Relaxed structures: YSn3

The outermost plane of Sn on both faces of a (111) film of YSn3 was replaced by Ga, Pd or Pb. The film has 16 atoms in its cell. They relaxed, at the in-plane lattice that an earlier step gave it.

A (111) film of YSn3, about 11 Å thick, relaxed in PBEsol (VASP):
16
Lattice="6.5627 0 0 -3.2813 5.6834 0 0 0 21.0445" pbc="T T F"
Sn 0 1.949 6.425
Sn -1.593 4.709 6.425
Sn 1.593 4.709 6.425
Y 3.281 1.894 6.737
Sn 1.607 0.928 9.149
Sn 4.955 0.928 9.149
Sn 3.281 3.827 9.149
Y 0 3.789 9.311
Y 0 0 11.734
Sn -1.607 2.861 11.896
Sn 1.607 2.861 11.896
Sn 0 5.645 11.896
Y 3.281 1.894 14.307
Sn 0 1.84 14.619
Sn -1.688 4.764 14.619
Sn 1.688 4.764 14.619

A (111) film of YSn3, about 11 Å thick, with Ga for the outermost Sn, relaxed in PBEsol (VASP):
16
Lattice="6.5627 0 0 -3.2813 5.6834 0 0 0 21.194" pbc="T T F"
Ga 0 1.613 6.768
Ga -1.884 4.877 6.768
Ga 1.884 4.877 6.768
Y 3.281 1.894 6.971
Y 0 3.789 9.146
Sn 1.563 0.902 9.317
Sn 5 0.902 9.317
Sn 3.281 3.879 9.317
Sn -1.563 2.887 11.877
Sn 1.563 2.887 11.877
Sn 0 5.593 11.877
Y 0 0 12.048
Y 3.281 1.894 14.223
Ga 0 2.176 14.426
Ga -1.397 4.596 14.426
Ga 1.397 4.596 14.426

A (111) film of YSn3, about 11 Å thick, with Pd for the outermost Sn, relaxed in PBEsol (VASP):
16
Lattice="6.5627 0 0 -3.2813 5.6834 0 0 0 21.194" pbc="T T F"
Y 3.281 1.894 6.67
Pd 0 2.199 7.236
Pd -1.377 4.584 7.236
Pd 1.377 4.584 7.236
Sn 1.621 0.936 9.041
Sn 4.941 0.936 9.041
Sn 3.281 3.811 9.041
Y 0 3.789 9.547
Y 0 0 11.647
Sn -1.621 2.853 12.153
Sn 1.621 2.853 12.153
Sn 0 5.661 12.153
Pd 0 1.59 13.958
Pd -1.905 4.889 13.958
Pd 1.905 4.889 13.958
Y 3.281 1.894 14.524

A (111) film of YSn3, about 11 Å thick, with Pb for the outermost Sn, relaxed in PBEsol (VASP):
16
Lattice="6.5627 0 0 -3.2813 5.6834 0 0 0 21.194" pbc="T T F"
Pb 0 1.924 6.368
Pb -1.616 4.722 6.368
Pb 1.616 4.722 6.368
Y 3.281 1.894 6.863
Sn 1.595 0.921 9.233
Sn 4.967 0.921 9.233
Sn 3.281 3.841 9.233
Y 0 3.789 9.381
Y 0 0 11.813
Sn -1.595 2.868 11.961
Sn 1.595 2.868 11.961
Sn 0 5.631 11.961
Y 3.281 1.894 14.331
Pb 0 1.865 14.826
Pb -1.666 4.751 14.826
Pb 1.666 4.751 14.826
